Magnetic moments of Sr3LaMn2O8 (Amm2)

The starting structure is Materials Project mp-1218441.

VASP relaxed the atoms and the lattice in PBE+U, with PBE PAW potentials (O, Mn_pv, Sr_sv, La), a 520 eV cutoff, Gaussian smearing of 0.05 eV, U = 3.9 eV on Mn d and 4×5×5 k-points along the computed cell's own vectors. r2SCAN was run once at that geometry, with no U, from the same starting spins. The spins are collinear and spin–orbit coupling is left out, so no moment has an orbital part. An atom's moment is the part within a sphere round it, so the atoms' moments needn't add up to the cell's. In a test, such moments on V to Ni lay typically 0.2 to 0.4 μB from measured ordered moments. In a test, a search of spin orders like the one below ended with antiparallel spins for three in four known antiferromagnets, and with parallel ones for seven in eight ferromagnets.

Computing times, on virtual CPUs of a shared Intel Xeon server
Method | k-points | Work | Runs | Total CPU time
PBE+U (VASP) | 4×5×5 | 1 cell of 14 atoms, relaxed | 6 | 3.9 h
r2SCAN (VASP) | 4×5×5 | 1 cell of 14 atoms, fixed geometry | 1 | 36 min
A total includes any relaxation, mostly from another method's geometry, and further runs for band edges, spin states, other properties or references, whose cells and meshes can differ.

In a metal, r2SCAN tends to overstate moments. The PBE+U formation energy is against the pure elements, each relaxed by the same method but with no U on Mn. It includes the fitted corrections of Wang et al. (2021) that the Materials Project uses: −0.687 eV for each O and −1.668 eV for each Mn. In a test on known compounds, such values lay typically 0.05 eV per atom from measured enthalpies, and over 0.18 in one case of ten. It doesn't show whether the crystal is stable against other compounds.

The crystal is orthorhombic, Amm2 (No. 38), with a = 5.544 Å, b = 5.542 Å, c = 12.440 Å. These and the sites are of the conventional cell, and the computed one has 14 atoms.

Element | Site | Position | Spin moment in PBE+U (μB) | Spin moment in r2SCAN (μB)
O | 2a | 0, 0, 0.8420 | −0.04 | 0.00
O | 2b | 1/2, 0, 0.3319 | −0.04 | −0.01
O | 2b | 1/2, 0, 0.6594 | −0.06 | −0.02
O | 2a | 0, 0, 0.1600 | −0.04 | −0.01
O | 8f | 0.2565, 0.2476, 0.0028 | −0.04 | 0.02
Mn | 2b | 1/2, 0, 0.4990 | 3.55 | 3.34
Mn | 2a | 0, 0, 0.9983 | 3.59 | 3.37
Sr | 2a | 0, 0, 0.6437 | 0.00 | 0.00
Sr | 2a | 0, 0, 0.3587 | 0.00 | 0.00
Sr | 2b | 1/2, 0, 0.8562 | 0.00 | 0.00
La | 2b | 1/2, 0, 0.1396 | 0.01 | 0.01

Net spin moment of the 14-atom cell: PBE+U gives 7.00 μB, r2SCAN gives 6.99 μB
Formation energy: PBE+U gives −2.900 eV/atom
Volume: PBE+U gives 13.65 Å³ per atom

In PBE+U the state given has parallel spins, and no gap or one of under 0.1 eV. Its spins started with sizes of 5 μB on Mn. The crystal was first relaxed from a start with parallel spins, and two other patterns of signs were then tried at that geometry. The first state is the one given. The nearest other had antiparallel spins that cancel, and lay 2 meV per atom of Mn above it. So small a difference leaves the true order open. The relaxation kept the symmetry of the atoms and their starting spins. Any distortions of under 0.02 Å were then averaged out.